Relaxed structures: Sr2ZrTiO6

In Sr2ZrTiO6, every Sr atom was replaced by Mg, Ca or Ba. Each began in the structure of Sr2ZrTiO6, and the atoms and the lattice relaxed within its symmetry.

Mg2ZrTiO6 (C2/m), unstable to distortion according to a learned potential, relaxed in r2SCAN:
{"group": "C2/m", "cell": {"a": 9.158, "b": 5.549, "c": 5.163, "beta": 123.21}, "sites": [["Mg", "4i", 0.2481, 0, 0.7971], ["O", "4i", 0.2403, 0, 0.4007], ["O", "8j", 0.0832, 0.2437, 0.8428], ["Ti", "2a", 0, 0, 0], ["Zr", "2d", 0, 0.5, 0.5]]}

Mg2ZrTiO6 (C2/m), unstable to distortion according to a learned potential, relaxed in r2SCAN+D3(BJ)-ATM:
{"group": "C2/m", "cell": {"a": 9.138, "b": 5.537, "c": 5.154, "beta": 123.22}, "sites": [["Mg", "4i", 0.2482, 0, 0.7973], ["O", "4i", 0.2402, 0, 0.4009], ["O", "8j", 0.0834, 0.2437, 0.843], ["Ti", "2a", 0, 0, 0], ["Zr", "2d", 0, 0.5, 0.5]]}

Ca2ZrTiO6 (C2/m), unstable to distortion according to a learned potential, relaxed in r2SCAN:
{"group": "C2/m", "cell": {"a": 9.538, "b": 5.586, "c": 5.559, "beta": 124.98}, "sites": [["Ca", "4i", 0.2487, 0.5, 0.2294], ["O", "4i", 0.2414, 0, 0.3428], ["O", "8j", 0.0561, 0.2438, 0.8148], ["Ti", "2a", 0, 0, 0], ["Zr", "2d", 0, 0.5, 0.5]]}

Ca2ZrTiO6 (C2/m), unstable to distortion according to a learned potential, relaxed in PBEsol:
{"group": "C2/m", "cell": {"a": 9.493, "b": 5.565, "c": 5.536, "beta": 124.97}, "sites": [["Ca", "4i", 0.2486, 0.5, 0.2283], ["O", "4i", 0.2414, 0, 0.3447], ["O", "8j", 0.0574, 0.2439, 0.816], ["Ti", "2a", 0, 0, 0], ["Zr", "2d", 0, 0.5, 0.5]]}

Ca2ZrTiO6 (C2/m), unstable to distortion according to a learned potential, relaxed in r2SCAN+D3(BJ)-ATM:
{"group": "C2/m", "cell": {"a": 9.516, "b": 5.572, "c": 5.549, "beta": 125.0}, "sites": [["Ca", "4i", 0.2486, 0.5, 0.2295], ["O", "4i", 0.2413, 0, 0.3433], ["O", "8j", 0.0564, 0.2438, 0.8151], ["Ti", "2a", 0, 0, 0], ["Zr", "2d", 0, 0.5, 0.5]]}

Ca2ZrTiO6 (C2/m), held on the lattice of Sr2ZrTiO6, relaxed in r2SCAN:
{"group": "C2/m", "cell": {"a": 9.801, "b": 5.67, "c": 5.7, "beta": 125.4}, "sites": [["Ca", "4i", 0.2488, 0.5, 0.2293], ["O", "4i", 0.242, 0, 0.3374], ["O", "8j", 0.053, 0.2437, 0.8116], ["Ti", "2a", 0, 0, 0], ["Zr", "2d", 0, 0.5, 0.5]]}

Ca2ZrTiO6 (C2/m), held on the lattice of Sr2ZrTiO6, relaxed in PBEsol:
{"group": "C2/m", "cell": {"a": 9.748, "b": 5.642, "c": 5.676, "beta": 125.4}, "sites": [["Ca", "4i", 0.2488, 0.5, 0.2281], ["O", "4i", 0.2421, 0, 0.3393], ["O", "8j", 0.0543, 0.2439, 0.8128], ["Ti", "2a", 0, 0, 0], ["Zr", "2d", 0, 0.5, 0.5]]}

Ca2ZrTiO6 (C2/m), held on the lattice of Sr2ZrTiO6, relaxed in r2SCAN+D3(BJ)-ATM:
{"group": "C2/m", "cell": {"a": 9.779, "b": 5.657, "c": 5.69, "beta": 125.41}, "sites": [["Ca", "4i", 0.2488, 0.5, 0.2295], ["O", "4i", 0.242, 0, 0.338], ["O", "8j", 0.0533, 0.2437, 0.8119], ["Ti", "2a", 0, 0, 0], ["Zr", "2d", 0, 0.5, 0.5]]}
